Relaxed structures: Cu3NbSe4

In Cu3NbSe4, one Nb atom in 4 was replaced by Mo, Hf or Re. All runs used one cell of 32 atoms, in which the atoms and the lattice relaxed.

Cu3NbSe4 (P-43m), relaxed in r2SCAN (VASP):
{"group": "P-43m", "cell": {"a": 5.665}, "sites": [["Cu", "3d", 0, 0, 0.5], ["Nb", "1a", 0, 0, 0], ["Se", "4e", 0.2493, 0.2493, 0.7507]]}

Mo substituting for Nb in Cu3NbSe4 (P-43m), 1 in 4, spin-polarized, relaxed in r2SCAN (VASP):
{"group": "I-43m", "cell": {"a": 11.314}, "sites": [["Cu", "12d", 0, 0.25, 0.5], ["Cu", "12e", 0, 0, 0.2497], ["Mo", "2a", 0, 0, 0], ["Nb", "6b", 0, 0, 0.5], ["Se", "8c", 0.1233, 0.1233, 0.8767], ["Se", "24g", 0.1249, 0.3751, 0.6249]]}

Mo substituting for Nb in Cu3NbSe4 (P-43m), 1 in 4, spin-polarized, relaxed in PBEsol (GPAW):
{"group": "I-43m", "cell": {"a": 11.181}, "sites": [["Cu", "12d", 0, 0.25, 0.5], ["Cu", "12e", 0, 0, 0.2496], ["Mo", "2a", 0, 0, 0], ["Nb", "6b", 0, 0, 0.5], ["Se", "8c", 0.1246, 0.1246, 0.8754], ["Se", "24g", 0.1263, 0.3736, 0.6264]]}

Hf substituting for Nb in Cu3NbSe4 (P-43m), 1 in 4, relaxed in r2SCAN (VASP):
{"group": "I-43m", "cell": {"a": 11.355}, "sites": [["Cu", "12d", 0, 0.25, 0.5], ["Cu", "12e", 0, 0, 0.251], ["Hf", "2a", 0, 0, 0], ["Nb", "6b", 0, 0, 0.5], ["Se", "8c", 0.1278, 0.1278, 0.8722], ["Se", "24g", 0.1241, 0.3757, 0.6243]]}

Hf substituting for Nb in Cu3NbSe4 (P-43m), 1 in 4, relaxed in PBEsol (GPAW):
{"group": "I-43m", "cell": {"a": 11.212}, "sites": [["Cu", "12d", 0, 0.25, 0.5], ["Cu", "12e", 0, 0, 0.2507], ["Hf", "2a", 0, 0, 0], ["Nb", "6b", 0, 0, 0.5], ["Se", "8c", 0.1299, 0.1299, 0.8701], ["Se", "24g", 0.1257, 0.3741, 0.6259]]}

Re substituting for Nb in Cu3NbSe4 (P-43m), 1 in 4, spin-polarized, relaxed in r2SCAN (VASP):
{"group": "I-43m", "cell": {"a": 11.328}, "sites": [["Cu", "12d", 0, 0.25, 0.5], ["Cu", "12e", 0, 0, 0.2514], ["Nb", "6b", 0, 0, 0.5], ["Re", "2a", 0, 0, 0], ["Se", "8c", 0.1223, 0.1223, 0.8777], ["Se", "24g", 0.1245, 0.3751, 0.6249]]}

Re substituting for Nb in Cu3NbSe4 (P-43m), 1 in 4, spin-polarized, relaxed in PBEsol (GPAW):
{"group": "I-43m", "cell": {"a": 11.191}, "sites": [["Cu", "12d", 0, 0.25, 0.5], ["Cu", "12e", 0, 0, 0.2508], ["Nb", "6b", 0, 0, 0.5], ["Re", "2a", 0, 0, 0], ["Se", "8c", 0.1239, 0.1239, 0.8761], ["Se", "24g", 0.126, 0.3736, 0.6264]]}
